Relaxed structures: YNbO4

In YNbO4, a fraction x of the Y atoms was replaced by La. Every composition used one cell of 12 atoms with 2 of these sites, and the atoms and the lattice relaxed.

LaYNb2O8 (P2), relaxed in r2SCAN (VASP):
{"group": "P2", "cell": {"a": 5.197, "b": 5.575, "c": 5.41, "beta": 95.85}, "sites": [["La", "1b", 0, 0.2381, 0.5], ["Nb", "1c", 0.5, 0.3049, 0], ["Nb", "1d", 0.5, 0.6969, 0.5], ["O", "2e", 0.2573, 0.0841, 0.8624], ["O", "2e", 0.2575, 0.905, 0.344], ["O", "2e", 0.2677, 0.5674, 0.7377], ["O", "2e", 0.2723, 0.4438, 0.23], ["Y", "1a", 0, 0.7595, 0]]}
